Relaxed structures: W2TiMoTe8

A uniaxial stress strained W2TiMoTe8 along [1-100]. Positive strain is tensile. The atoms and the rest of the lattice relaxed, so that the only stress is the imposed one.

W2TiMoTe8 (P3m1), relaxed in rev-vdW-DF2 (VASP):
{"group": "P3m1", "cell": {"a": 3.57, "c": 28.011}, "sites": [["Mo", "1c", "2/3", "1/3", 0.125], ["Te", "1a", 0, 0, 0.0607], ["Te", "1a", 0, 0, 0.1893], ["Te", "1a", 0, 0, 0.5605], ["Te", "1a", 0, 0, 0.6896], ["Te", "1c", "2/3", "1/3", 0.3091], ["Te", "1c", "2/3", "1/3", 0.4402], ["Te", "1c", "2/3", "1/3", 0.8107], ["Te", "1c", "2/3", "1/3", 0.9399], ["Ti", "1a", 0, 0, 0.3747], ["W", "1a", 0, 0, 0.8753], ["W", "1c", "2/3", "1/3", 0.625]]}

W2TiMoTe8 (P3m1), -1.6% uniaxial strain along [1-100], relaxed in r2SCAN+rVV10 (VASP):
{"group": "Cm", "cell": {"a": 6.121, "b": 3.606, "c": 28.389, "beta": 90.0}, "sites": [["Mo", "2a", 0.3331, 0, 0.8756], ["Te", "2a", 0.1679, 0.5, 0.8126], ["Te", "2a", 0.168, 0.5, 0.9385], ["Te", "2a", 0.1682, 0.5, 0.3113], ["Te", "2a", 0.1682, 0.5, 0.4375], ["Te", "2a", 0.3307, 0, 0.561], ["Te", "2a", 0.3308, 0, 0.6893], ["Te", "2a", 0.3314, 0, 0.0618], ["Te", "2a", 0.3314, 0, 0.188], ["Ti", "2a", 0.1706, 0.5, 0.6251], ["W", "2a", 0.1663, 0.5, 0.1249], ["W", "2a", 0.3333, 0, 0.3744]]}

W2TiMoTe8 (P3m1), -1.6% uniaxial strain along [1-100], relaxed in rev-vdW-DF2 (VASP):
{"group": "Cm", "cell": {"a": 6.085, "b": 3.587, "c": 28.152, "beta": 90.0}, "sites": [["Mo", "2a", 0.3336, 0, 0.1245], ["Te", "2a", 0.1686, 0.5, 0.5609], ["Te", "2a", 0.1686, 0.5, 0.0603], ["Te", "2a", 0.1686, 0.5, 0.69], ["Te", "2a", 0.1686, 0.5, 0.1888], ["Te", "2a", 0.3286, 0, 0.4404], ["Te", "2a", 0.3287, 0, 0.309], ["Te", "2a", 0.3309, 0, 0.8107], ["Te", "2a", 0.331, 0, 0.9398], ["Ti", "2a", 0.1732, 0.5, 0.3747], ["W", "2a", 0.1661, 0.5, 0.8753], ["W", "2a", 0.3335, 0, 0.6255]]}

W2TiMoTe8 (P3m1), -0.8% uniaxial strain along [1-100], relaxed in r2SCAN+rVV10 (VASP):
{"group": "Cm", "cell": {"a": 6.17, "b": 3.599, "c": 28.332, "beta": 90.0}, "sites": [["Mo", "2a", 0.3327, 0, 0.1244], ["Te", "2a", 0.1668, 0.5, 0.1874], ["Te", "2a", 0.1668, 0.5, 0.0615], ["Te", "2a", 0.1676, 0.5, 0.5625], ["Te", "2a", 0.1677, 0.5, 0.6887], ["Te", "2a", 0.3312, 0, 0.3107], ["Te", "2a", 0.3314, 0, 0.4389], ["Te", "2a", 0.3336, 0, 0.812], ["Te", "2a", 0.3336, 0, 0.9382], ["Ti", "2a", 0.1674, 0.5, 0.3748], ["W", "2a", 0.1677, 0.5, 0.8751], ["W", "2a", 0.3336, 0, 0.6256]]}

W2TiMoTe8 (P3m1), -0.8% uniaxial strain along [1-100], relaxed in rev-vdW-DF2 (VASP):
{"group": "Cm", "cell": {"a": 6.134, "b": 3.579, "c": 28.083, "beta": 90.0}, "sites": [["Mo", "2a", 0.3337, 0, 0.8752], ["Te", "2a", 0.1676, 0.5, 0.3102], ["Te", "2a", 0.1676, 0.5, 0.4393], ["Te", "2a", 0.1679, 0.5, 0.8109], ["Te", "2a", 0.1679, 0.5, 0.9395], ["Te", "2a", 0.3308, 0, 0.5597], ["Te", "2a", 0.3308, 0, 0.6909], ["Te", "2a", 0.3319, 0, 0.1893], ["Te", "2a", 0.3319, 0, 0.0602], ["Ti", "2a", 0.1705, 0.5, 0.6253], ["W", "2a", 0.1661, 0.5, 0.1247], ["W", "2a", 0.3334, 0, 0.3747]]}

W2TiMoTe8 (P3m1), +0.8% uniaxial strain along [1-100], relaxed in r2SCAN+rVV10 (VASP):
{"group": "Cm", "cell": {"a": 6.27, "b": 3.584, "c": 28.236, "beta": 90.0}, "sites": [["Mo", "2a", 0.167, 0.5, 0.1245], ["Te", "2a", 0.1652, 0.5, 0.8122], ["Te", "2a", 0.1652, 0.5, 0.9382], ["Te", "2a", 0.1664, 0.5, 0.4388], ["Te", "2a", 0.1664, 0.5, 0.3108], ["Te", "2a", 0.3337, 0, 0.5625], ["Te", "2a", 0.3337, 0, 0.6885], ["Te", "2a", 0.3344, 0, 0.0616], ["Te", "2a", 0.3344, 0, 0.1874], ["Ti", "2a", 0.335, 0, 0.3748], ["W", "2a", 0.1663, 0.5, 0.6256], ["W", "2a", 0.3326, 0, 0.8752]]}

W2TiMoTe8 (P3m1), +0.8% uniaxial strain along [1-100], relaxed in rev-vdW-DF2 (VASP):
{"group": "Cm", "cell": {"a": 6.233, "b": 3.562, "c": 27.967, "beta": 90.0}, "sites": [["Mo", "2a", 0.1669, 0.5, 0.125], ["Te", "2a", 0.1651, 0.5, 0.4401], ["Te", "2a", 0.1651, 0.5, 0.3092], ["Te", "2a", 0.1655, 0.5, 0.8108], ["Te", "2a", 0.1655, 0.5, 0.9399], ["Te", "2a", 0.3339, 0, 0.5604], ["Te", "2a", 0.334, 0, 0.6895], ["Te", "2a", 0.3343, 0, 0.0608], ["Te", "2a", 0.3344, 0, 0.1893], ["Ti", "2a", 0.3358, 0, 0.3746], ["W", "2a", 0.1665, 0.5, 0.625], ["W", "2a", 0.333, 0, 0.8753]]}

W2TiMoTe8 (P3m1), +1.6% uniaxial strain along [1-100], relaxed in r2SCAN+rVV10 (VASP):
{"group": "Cm", "cell": {"a": 6.32, "b": 3.577, "c": 28.194, "beta": 90.0}, "sites": [["Mo", "2a", 0.1667, 0.5, 0.8756], ["Te", "2a", 0.1645, 0.5, 0.0619], ["Te", "2a", 0.1646, 0.5, 0.1878], ["Te", "2a", 0.1651, 0.5, 0.5612], ["Te", "2a", 0.1651, 0.5, 0.6892], ["Te", "2a", 0.3347, 0, 0.8126], ["Te", "2a", 0.3347, 0, 0.9384], ["Te", "2a", 0.335, 0, 0.3115], ["Te", "2a", 0.335, 0, 0.4374], ["Ti", "2a", 0.335, 0, 0.6252], ["W", "2a", 0.1669, 0.5, 0.3744], ["W", "2a", 0.3326, 0, 0.1248]]}

W2TiMoTe8 (P3m1), +1.6% uniaxial strain along [1-100], relaxed in rev-vdW-DF2 (VASP):
{"group": "Cm", "cell": {"a": 6.283, "b": 3.555, "c": 27.925, "beta": 90.0}, "sites": [["Mo", "2a", 0.167, 0.5, 0.125], ["Te", "2a", 0.1636, 0.5, 0.4401], ["Te", "2a", 0.1636, 0.5, 0.3092], ["Te", "2a", 0.1644, 0.5, 0.8108], ["Te", "2a", 0.1644, 0.5, 0.9398], ["Te", "2a", 0.3352, 0, 0.1893], ["Te", "2a", 0.3352, 0, 0.0608], ["Te", "2a", 0.3352, 0, 0.5605], ["Te", "2a", 0.3353, 0, 0.6895], ["Ti", "2a", 0.3365, 0, 0.3746], ["W", "2a", 0.167, 0.5, 0.625], ["W", "2a", 0.3326, 0, 0.8753]]}

W2TiMoTe8 (P3m1), +1.6% uniaxial strain along [1-100], other dimensions held, relaxed in r2SCAN+rVV10 (VASP):
{"group": "Cm", "cell": {"a": 6.32, "b": 3.591, "c": 28.26, "beta": 90.0}, "sites": [["Mo", "2a", 0.1669, 0.5, 0.8757], ["Te", "2a", 0.165, 0.5, 0.0621], ["Te", "2a", 0.165, 0.5, 0.1876], ["Te", "2a", 0.1656, 0.5, 0.6889], ["Te", "2a", 0.1656, 0.5, 0.5613], ["Te", "2a", 0.3343, 0, 0.3116], ["Te", "2a", 0.3344, 0, 0.4371], ["Te", "2a", 0.3347, 0, 0.9383], ["Te", "2a", 0.3347, 0, 0.813], ["Ti", "2a", 0.3347, 0, 0.6252], ["W", "2a", 0.1665, 0.5, 0.3743], ["W", "2a", 0.3327, 0, 0.1248]]}

W2TiMoTe8 (P3m1), +1.6% uniaxial strain along [1-100], other dimensions held, relaxed in rev-vdW-DF2 (VASP):
{"group": "Cm", "cell": {"a": 6.283, "b": 3.57, "c": 28.009, "beta": 90.0}, "sites": [["Mo", "2a", 0.1668, 0.5, 0.8749], ["Te", "2a", 0.1643, 0.5, 0.5602], ["Te", "2a", 0.1643, 0.5, 0.6905], ["Te", "2a", 0.1649, 0.5, 0.0604], ["Te", "2a", 0.1649, 0.5, 0.1889], ["Te", "2a", 0.3347, 0, 0.8109], ["Te", "2a", 0.3347, 0, 0.9389], ["Te", "2a", 0.3348, 0, 0.4393], ["Te", "2a", 0.3348, 0, 0.3109], ["Ti", "2a", 0.3361, 0, 0.6254], ["W", "2a", 0.1669, 0.5, 0.3751], ["W", "2a", 0.3328, 0, 0.1247]]}
